Monoclinic BaSr3S2H4 from first principles

BaSr3S2H4 was built from Ba2SH2 (P-3m1) by replacing 75% of the Ba by Sr in an ordered pattern.

r2SCAN: meta-GGA DFT (VASP), gave the structure
HSE06: hybrid DFT (Quantum ESPRESSO), at the r2SCAN geometry

Computing times, on virtual CPUs of a shared Intel Xeon server
Method | k-points | One run
r2SCAN (VASP) | 5×5×5 | not given
r2SCAN-L (VASP) | 5×5×5 | not given
SOGGA11-X (VASP) | 3×3×3 | not given
HSE06 (Quantum ESPRESSO) | 3×3×3 | 5.3 min on 12 CPUs
One run is the wall time to compute the 10-atom cell from scratch, at fixed geometry with those k-points, plus any analysis of its bands, orbitals and charges, which differs between methods.

The HSE06 k-mesh misses a band edge, which was reached by a step of 0.14 eV along the r2SCAN bands. The formation energy's elemental references include the S8 molecule.

Method | Band gap (eV) | Formation energy (eV/atom) | Volume per atom (Å³) | Bulk modulus (GPa)
r2SCAN | 2.26 | −1.344 | 22.35 | 41
HSE06 | 2.82 | n/a | n/a | n/a

In r2SCAN the gap is indirect; the valence edge is mainly S p and H s; the conduction edge is mainly Sr d and Ba d. SOGGA11-X typically makes a semiconductor's gap 1.6 eV too wide. The hybrid SOGGA11-X in the program VASP disagrees on the band gap, giving 4.57 eV.

At 0 K, PBEsol in the program GPAW finds no imaginary vibration at the zone centre. Its r2SCAN energy of mixing from Ba2SH2 and Sr2SH2 in the P-3m1 structure is +11 meV/atom.

{"space_group": "Cm (No. 8)", "abc_angstrom": [15.862, 4.285, 7.436], "angles": [90, 117.81, 90], "sites": [["H", "2a", 0.309, 0, 0.9908], ["H", "2a", 0.8058, 0, 0.4566], ["H", "2a", 0.69, 0, 0.0176], ["H", "2a", 0.1852, 0, 0.5229], ["S", "2a", 0.0052, 0, 0.0106], ["S", "2a", 0.503, 0, 0.4984], ["Sr", "2a", 0.1274, 0, 0.7951], ["Sr", "2a", 0.6267, 0, 0.2926], ["Sr", "2a", 0.8747, 0, 0.2092], ["Ba", "2a", 0.373, 0, 0.7061]]}